Relaxed structures: IrRhIn2

In IrRhIn2, one Rh atom in 8 was replaced by Ni or Ag. All runs used one cell of 32 atoms, in which the atoms and the lattice relaxed.

IrRhIn2 (P4/mmm), relaxed in r2SCAN+SOC:
{"group": "P4/mmm", "cell": {"a": 4.589, "c": 3.157}, "sites": [["In", "2e", 0, 0.5, 0.5], ["Ir", "1c", 0.5, 0.5, 0], ["Rh", "1a", 0, 0, 0]]}

IrRhIn2 (P4/mmm), relaxed in HSE06:
{"group": "P4/mmm", "cell": {"a": 4.574, "c": 3.154}, "sites": [["In", "2e", 0, 0.5, 0.5], ["Ir", "1c", 0.5, 0.5, 0], ["Rh", "1a", 0, 0, 0]]}

IrRhIn2 (P4/mmm), relaxed in HISS:
{"group": "P4/mmm", "cell": {"a": 4.551, "c": 3.142}, "sites": [["In", "2e", 0, 0.5, 0.5], ["Ir", "1c", 0.5, 0.5, 0], ["Rh", "1a", 0, 0, 0]]}

Ni substituting for Rh in IrRhIn2 (P4/mmm), 1 in 8, relaxed in r2SCAN:
{"group": "I4/mmm", "cell": {"a": 9.19, "c": 12.545}, "sites": [["In", "16n", 0, 0.2485, 0.1237], ["In", "16n", 0, 0.2501, 0.3746], ["Ir", "8f", 0.25, 0.25, 0.25], ["Ir", "8h", 0.2498, 0.2498, 0.5], ["Ni", "2a", 0, 0, 0], ["Rh", "2b", 0, 0, 0.5], ["Rh", "4c", 0, 0.5, 0], ["Rh", "4d", 0, 0.5, 0.25], ["Rh", "4e", 0, 0, 0.2478]]}

Ni substituting for Rh in IrRhIn2 (P4/mmm), 1 in 8, relaxed in PBEsol:
{"group": "I4/mmm", "cell": {"a": 9.157, "c": 12.467}, "sites": [["In", "16n", 0, 0.2484, 0.1236], ["In", "16n", 0, 0.2501, 0.3746], ["Ir", "8f", 0.25, 0.25, 0.25], ["Ir", "8h", 0.2496, 0.2496, 0.5], ["Ni", "2a", 0, 0, 0], ["Rh", "2b", 0, 0, 0.5], ["Rh", "4c", 0, 0.5, 0], ["Rh", "4d", 0, 0.5, 0.25], ["Rh", "4e", 0, 0, 0.248]]}

Ni substituting for Rh in IrRhIn2 (P4/mmm), 1 in 8, relaxed in r2SCAN+SOC:
{"group": "I4/mmm", "cell": {"a": 9.189, "c": 12.555}, "sites": [["In", "16n", 0, 0.2485, 0.1237], ["In", "16n", 0, 0.25, 0.3746], ["Ir", "8f", 0.25, 0.25, 0.25], ["Ir", "8h", 0.2497, 0.2497, 0.5], ["Ni", "2a", 0, 0, 0], ["Rh", "2b", 0, 0, 0.5], ["Rh", "4c", 0, 0.5, 0], ["Rh", "4d", 0, 0.5, 0.25], ["Rh", "4e", 0, 0, 0.2478]]}

Ni substituting for Rh in IrRhIn2 (P4/mmm), 1 in 8, relaxed in HSE06:
{"group": "I4/mmm", "cell": {"a": 9.165, "c": 12.533}, "sites": [["In", "16n", 0, 0.2483, 0.1233], ["In", "16n", 0, 0.25, 0.3744], ["Ir", "8f", 0.25, 0.25, 0.25], ["Ir", "8h", 0.2489, 0.2489, 0.5], ["Ni", "2a", 0, 0, 0], ["Rh", "2b", 0, 0, 0.5], ["Rh", "4c", 0, 0.5, 0], ["Rh", "4d", 0, 0.5, 0.25], ["Rh", "4e", 0, 0, 0.2481]]}

Ag substituting for Rh in IrRhIn2 (P4/mmm), 1 in 8, relaxed in r2SCAN:
{"group": "I4/mmm", "cell": {"a": 9.247, "c": 12.551}, "sites": [["Ag", "2a", 0, 0, 0], ["In", "16n", 0, 0.2484, 0.3754], ["In", "16n", 0, 0.2556, 0.1266], ["Ir", "8f", 0.25, 0.25, 0.25], ["Ir", "8h", 0.2489, 0.2489, 0], ["Rh", "2b", 0, 0, 0.5], ["Rh", "4c", 0, 0.5, 0], ["Rh", "4d", 0, 0.5, 0.25], ["Rh", "4e", 0, 0, 0.2465]]}

Ag substituting for Rh in IrRhIn2 (P4/mmm), 1 in 8, relaxed in PBEsol:
{"group": "I4/mmm", "cell": {"a": 9.216, "c": 12.467}, "sites": [["Ag", "2a", 0, 0, 0], ["In", "16n", 0, 0.2485, 0.3753], ["In", "16n", 0, 0.2553, 0.1265], ["Ir", "8f", 0.25, 0.25, 0.25], ["Ir", "8h", 0.2491, 0.2491, 0], ["Rh", "2b", 0, 0, 0.5], ["Rh", "4c", 0, 0.5, 0], ["Rh", "4d", 0, 0.5, 0.25], ["Rh", "4e", 0, 0, 0.2465]]}

Ag substituting for Rh in IrRhIn2 (P4/mmm), 1 in 8, relaxed in r2SCAN+SOC:
{"group": "I4/mmm", "cell": {"a": 9.247, "c": 12.559}, "sites": [["Ag", "2a", 0, 0, 0], ["In", "16n", 0, 0.2484, 0.3753], ["In", "16n", 0, 0.2556, 0.1265], ["Ir", "8f", 0.25, 0.25, 0.25], ["Ir", "8h", 0.2491, 0.2491, 0], ["Rh", "2b", 0, 0, 0.5], ["Rh", "4c", 0, 0.5, 0], ["Rh", "4d", 0, 0.5, 0.25], ["Rh", "4e", 0, 0, 0.2465]]}

Ag substituting for Rh in IrRhIn2 (P4/mmm), 1 in 8, relaxed in HSE06:
{"group": "I4/mmm", "cell": {"a": 9.227, "c": 12.532}, "sites": [["Ag", "2a", 0, 0, 0], ["In", "16n", 0, 0.2483, 0.3754], ["In", "16n", 0, 0.256, 0.1266], ["Ir", "8f", 0.25, 0.25, 0.25], ["Ir", "8h", 0.2493, 0.2493, 0], ["Rh", "2b", 0, 0, 0.5], ["Rh", "4c", 0, 0.5, 0], ["Rh", "4d", 0, 0.5, 0.25], ["Rh", "4e", 0, 0, 0.2467]]}

Ag substituting for Rh in IrRhIn2 (P4/mmm), 1 in 8, relaxed in HISS:
{"group": "I4/mmm", "cell": {"a": 9.179, "c": 12.491}, "sites": [["Ag", "2a", 0, 0, 0], ["In", "16n", 0, 0.2484, 0.3753], ["In", "16n", 0, 0.256, 0.1265], ["Ir", "8f", 0.25, 0.25, 0.25], ["Ir", "8h", 0.2495, 0.2495, 0], ["Rh", "2b", 0, 0, 0.5], ["Rh", "4c", 0, 0.5, 0], ["Rh", "4d", 0, 0.5, 0.25], ["Rh", "4e", 0, 0, 0.247]]}
